Relaxed structures: NiAl

Biaxial strain was applied to NiAl in the (001) plane. Positive strain is tensile. The atoms and the rest of the lattice relaxed, so that the only stress is the imposed one.

NiAl (Pm-3m), -1.5% biaxial strain in the (001) plane, relaxed in PBEsol (VASP):
{"group": "P4/mmm", "cell": {"a": 2.82, "c": 2.93}, "sites": [["Al", "1d", 0.5, 0.5, 0.5], ["Ni", "1a", 0, 0, 0]]}

NiAl (Pm-3m), -0.75% biaxial strain in the (001) plane, relaxed in PBEsol (VASP):
{"group": "P4/mmm", "cell": {"a": 2.841, "c": 2.897}, "sites": [["Al", "1d", 0.5, 0.5, 0.5], ["Ni", "1a", 0, 0, 0]]}

NiAl (Pm-3m), +0.75% biaxial strain in the (001) plane, relaxed in PBEsol (VASP):
{"group": "P4/mmm", "cell": {"a": 2.884, "c": 2.831}, "sites": [["Al", "1d", 0.5, 0.5, 0.5], ["Ni", "1a", 0, 0, 0]]}

NiAl (Pm-3m), +1.5% biaxial strain in the (001) plane, relaxed in PBEsol (VASP):
{"group": "P4/mmm", "cell": {"a": 2.906, "c": 2.807}, "sites": [["Al", "1d", 0.5, 0.5, 0.5], ["Ni", "1a", 0, 0, 0]]}

NiAl (Pm-3m), +1.5% biaxial strain in the (001) plane, other dimensions held, relaxed in PBEsol (VASP):
{"group": "P4/mmm", "cell": {"a": 2.906, "c": 2.863}, "sites": [["Al", "1d", 0.5, 0.5, 0.5], ["Ni", "1a", 0, 0, 0]]}
